Relaxed structures: Ti2ZnN

In Ti2ZnN, one Zn atom in 8 was replaced by Cr, Mo or Pd. All runs used one cell of 32 atoms, in which the atoms and the lattice relaxed.

Cr substituting for Zn in Ti2ZnN (P63/mmc), 1 in 8, spin-polarized, relaxed in r2SCAN:
{"group": "P-6m2", "cell": {"a": 5.982, "c": 13.441}, "sites": [["Cr", "1a", 0, 0, 0], ["N", "2h", "1/3", "2/3", 0.2516], ["N", "6n", 0.3336, 0.1668, 0.2516], ["Ti", "2g", 0, 0, 0.3369], ["Ti", "2i", "2/3", "1/3", 0.1647], ["Ti", "6n", 0.1655, 0.3309, 0.1666], ["Ti", "6n", 0.5002, 0.0004, 0.3352], ["Zn", "1f", "2/3", "1/3", 0.5], ["Zn", "3j", 0.0149, 0.5074, 0], ["Zn", "3k", 0.1667, 0.3334, 0.5]]}

Cr substituting for Zn in Ti2ZnN (P63/mmc), 1 in 8, spin-polarized, relaxed in PBEsol:
{"group": "P-6m2", "cell": {"a": 5.932, "c": 13.315}, "sites": [["Cr", "1a", 0, 0, 0], ["N", "2h", "1/3", "2/3", 0.2504], ["N", "6n", 0.333, 0.1665, 0.2508], ["Ti", "2g", 0, 0, 0.3364], ["Ti", "2i", "2/3", "1/3", 0.1643], ["Ti", "6n", 0.1651, 0.3302, 0.1649], ["Ti", "6n", 0.5, 0.0001, 0.3345], ["Zn", "1f", "2/3", "1/3", 0.5], ["Zn", "3j", 0.0121, 0.5061, 0], ["Zn", "3k", 0.167, 0.3341, 0.5]]}

Cr substituting for Zn in Ti2ZnN (P63/mmc), 1 in 8, spin-polarized, relaxed in r2SCAN+rVV10:
{"group": "P-6m2", "cell": {"a": 5.964, "c": 13.398}, "sites": [["Cr", "1a", 0, 0, 0], ["N", "2h", "1/3", "2/3", 0.2516], ["N", "6n", 0.3336, 0.1668, 0.2516], ["Ti", "2g", 0, 0, 0.3372], ["Ti", "2i", "2/3", "1/3", 0.1641], ["Ti", "6n", 0.1655, 0.331, 0.1662], ["Ti", "6n", 0.5002, 0.0004, 0.3355], ["Zn", "1f", "2/3", "1/3", 0.5], ["Zn", "3j", 0.0148, 0.5074, 0], ["Zn", "3k", 0.1668, 0.3335, 0.5]]}

Cr substituting for Zn in Ti2ZnN (P63/mmc), 1 in 8, spin-polarized, relaxed in HSE06:
{"group": "P-6m2", "cell": {"a": 5.972, "c": 13.501}, "sites": [["Cr", "1a", 0, 0, 0], ["N", "2h", "1/3", "2/3", 0.2515], ["N", "6n", 0.3337, 0.1668, 0.2519], ["Ti", "2g", 0, 0, 0.3355], ["Ti", "2i", "2/3", "1/3", 0.1677], ["Ti", "6n", 0.1651, 0.3303, 0.1685], ["Ti", "6n", 0.5001, 0.0003, 0.3337], ["Zn", "1f", "2/3", "1/3", 0.5], ["Zn", "3j", 0.0114, 0.5057, 0], ["Zn", "3k", 0.1662, 0.3324, 0.5]]}

Mo substituting for Zn in Ti2ZnN (P63/mmc), 1 in 8, relaxed in r2SCAN:
{"group": "P-6m2", "cell": {"a": 5.955, "c": 13.443}, "sites": [["Mo", "1a", 0, 0, 0], ["N", "2h", "1/3", "2/3", 0.2516], ["N", "6n", 0.3331, 0.1665, 0.2505], ["Ti", "2g", 0, 0, 0.3371], ["Ti", "2i", "2/3", "1/3", 0.1609], ["Ti", "6n", 0.1654, 0.3308, 0.1643], ["Ti", "6n", 0.5004, 0.0008, 0.3349], ["Zn", "1f", "2/3", "1/3", 0.5], ["Zn", "3j", 0.0193, 0.5096, 0], ["Zn", "3k", 0.1665, 0.3331, 0.5]]}

Mo substituting for Zn in Ti2ZnN (P63/mmc), 1 in 8, relaxed in PBEsol:
{"group": "P-6m2", "cell": {"a": 5.915, "c": 13.349}, "sites": [["Mo", "1a", 0, 0, 0], ["N", "2h", "1/3", "2/3", 0.251], ["N", "6n", 0.333, 0.1665, 0.2504], ["Ti", "2g", 0, 0, 0.3367], ["Ti", "2i", "2/3", "1/3", 0.162], ["Ti", "6n", 0.1654, 0.3308, 0.1643], ["Ti", "6n", 0.5004, 0.0008, 0.3346], ["Zn", "1f", "2/3", "1/3", 0.5], ["Zn", "3j", 0.0165, 0.5082, 0], ["Zn", "3k", 0.1669, 0.3339, 0.5]]}

Mo substituting for Zn in Ti2ZnN (P63/mmc), 1 in 8, relaxed in r2SCAN+rVV10:
{"group": "P-6m2", "cell": {"a": 5.939, "c": 13.404}, "sites": [["Mo", "1a", 0, 0, 0], ["N", "2h", "1/3", "2/3", 0.2517], ["N", "6n", 0.3331, 0.1666, 0.2505], ["Ti", "2g", 0, 0, 0.3374], ["Ti", "2i", "2/3", "1/3", 0.1606], ["Ti", "6n", 0.1655, 0.331, 0.1641], ["Ti", "6n", 0.5004, 0.0009, 0.3353], ["Zn", "1f", "2/3", "1/3", 0.5], ["Zn", "3j", 0.0193, 0.5096, 0], ["Zn", "3k", 0.1666, 0.3333, 0.5]]}

Mo substituting for Zn in Ti2ZnN (P63/mmc), 1 in 8, relaxed in HSE06:
{"group": "P-6m2", "cell": {"a": 5.945, "c": 13.47}, "sites": [["Mo", "1a", 0, 0, 0], ["N", "2h", "1/3", "2/3", 0.2511], ["N", "6n", 0.3328, 0.1664, 0.2501], ["Ti", "2g", 0, 0, 0.3356], ["Ti", "2i", "2/3", "1/3", 0.1619], ["Ti", "6n", 0.1648, 0.3296, 0.1655], ["Ti", "6n", 0.5003, 0.0006, 0.3327], ["Zn", "1f", "2/3", "1/3", 0.5], ["Zn", "3j", 0.0183, 0.5091, 0], ["Zn", "3k", 0.1656, 0.3311, 0.5]]}

Pd substituting for Zn in Ti2ZnN (P63/mmc), 1 in 8, relaxed in r2SCAN:
{"group": "P-6m2", "cell": {"a": 5.986, "c": 13.374}, "sites": [["N", "2h", "1/3", "2/3", 0.2502], ["N", "6n", 0.3334, 0.1667, 0.2501], ["Pd", "1a", 0, 0, 0], ["Ti", "2g", 0, 0, 0.3349], ["Ti", "2i", "2/3", "1/3", 0.1661], ["Ti", "6n", 0.1659, 0.3319, 0.1648], ["Ti", "6n", 0.5001, 0.0001, 0.3346], ["Zn", "1f", "2/3", "1/3", 0.5], ["Zn", "3j", 0.5011, 0.0022, 0], ["Zn", "3k", 0.1662, 0.3324, 0.5]]}

Pd substituting for Zn in Ti2ZnN (P63/mmc), 1 in 8, relaxed in PBEsol:
{"group": "P-6m2", "cell": {"a": 5.948, "c": 13.283}, "sites": [["N", "2h", "1/3", "2/3", 0.2502], ["N", "6n", 0.3334, 0.1667, 0.2502], ["Pd", "1a", 0, 0, 0], ["Ti", "2g", 0, 0, 0.3348], ["Ti", "2i", "2/3", "1/3", 0.1663], ["Ti", "6n", 0.1659, 0.3318, 0.1649], ["Ti", "6n", 0.5001, 0.0002, 0.3344], ["Zn", "1f", "2/3", "1/3", 0.5], ["Zn", "3j", 0.5006, 0.0012, 0], ["Zn", "3k", 0.1665, 0.3331, 0.5]]}

Pd substituting for Zn in Ti2ZnN (P63/mmc), 1 in 8, relaxed in r2SCAN+rVV10:
{"group": "P-6m2", "cell": {"a": 5.969, "c": 13.335}, "sites": [["N", "2h", "1/3", "2/3", 0.2503], ["N", "6n", 0.3334, 0.1667, 0.2501], ["Pd", "1a", 0, 0, 0], ["Ti", "2g", 0, 0, 0.3353], ["Ti", "2i", "2/3", "1/3", 0.1657], ["Ti", "6n", 0.166, 0.332, 0.1644], ["Ti", "6n", 0.5001, 0.0002, 0.335], ["Zn", "1f", "2/3", "1/3", 0.5], ["Zn", "3j", 0.501, 0.002, 0], ["Zn", "3k", 0.1662, 0.3324, 0.5]]}

Pd substituting for Zn in Ti2ZnN (P63/mmc), 1 in 8, relaxed in HSE06:
{"group": "P-6m2", "cell": {"a": 5.97, "c": 13.422}, "sites": [["N", "2h", "1/3", "2/3", 0.2501], ["N", "6n", 0.3335, 0.1668, 0.2501], ["Pd", "1a", 0, 0, 0], ["Ti", "2g", 0, 0, 0.3333], ["Ti", "2i", "2/3", "1/3", 0.168], ["Ti", "6n", 0.1657, 0.3314, 0.1661], ["Ti", "6n", 0.5001, 0.0002, 0.333], ["Zn", "1f", "2/3", "1/3", 0.5], ["Zn", "3j", 0.5016, 0.0033, 0], ["Zn", "3k", 0.166, 0.3321, 0.5]]}
